Computed properties of Cu3SbS4 (I-43m)

This crystal was built from Na3SbS4 (I-43m) by replacing Na by Cu.

Method
Structure relaxed by r2SCAN in the program VASP. Also run on that structure: the hybrid HSE06 (VASP). Relaxed separately: the machine-learned potential MACE-MPA-0.

Computing times, on virtual CPUs of a shared server
Method | k-points | One run
r2SCAN (VASP) | 5×5×5 | not given
r2SCAN (GPAW) | 5×5×5 | 2.7 min on 2 CPUs
rSCAN (GPAW) | 5×5×5 | 5.8 min on 2 CPUs
HSE06 (VASP) | 3×3×3 | not given
MACE-MPA-0 | n/a | under 1 s on 1 CPU
One run is the wall time to compute the 8-atom cell from scratch, at fixed geometry with those k-points, plus any analysis of its bands, orbitals and charges, which differs between methods.

A machine-learned potential finds that this structure, once disturbed, distorts and gains at least 406 meV per atom. The HSE06 k-mesh misses a band edge, which was reached by a step of 0.12 eV along the r2SCAN bands. The formation energy's elemental references include the S8 molecule.

Structure
{"space_group": "I-43m (No. 217)", "abc_angstrom": [6.598, 6.598, 6.598], "angles": [90, 90, 90], "sites": [["Cu", "6b", 0, 0, 0.5], ["S", "8c", 0.2964, 0.2964, 0.2964], ["Sb", "2a", 0, 0, 0]]}

Stability
At 0 K, local-orbital AM05 in the program SIESTA finds it unstable, with imaginary vibration at the zone centre (down to 118i cm⁻¹). In r2SCAN it is unstable against its elements.

Properties
Property | Method and value
Band gap (eV) | r2SCAN gives 0.55, HSE06 gives 1.38
Formation energy (eV/atom) | r2SCAN gives 0.243, MACE-MPA-0 gives 0.335
Volume per atom (Å³) | r2SCAN gives 17.95, MACE-MPA-0 gives 17.72
Harmonic-mean electron mass (m_e) | r2SCAN gives 0.179

In r2SCAN the gap is indirect; the valence edge is mainly Cu d and S p; the conduction edge is mainly Cu s and S s. Local-orbital AM05 in the program SIESTA disagrees on the band gap, giving 0.00 eV. PBEsol in the program Quantum ESPRESSO disagrees on the band gap, giving 0.00 eV.

Experiment
A sample of this composition has been made, with a cell that fits I-42m (Goto et al., 2015).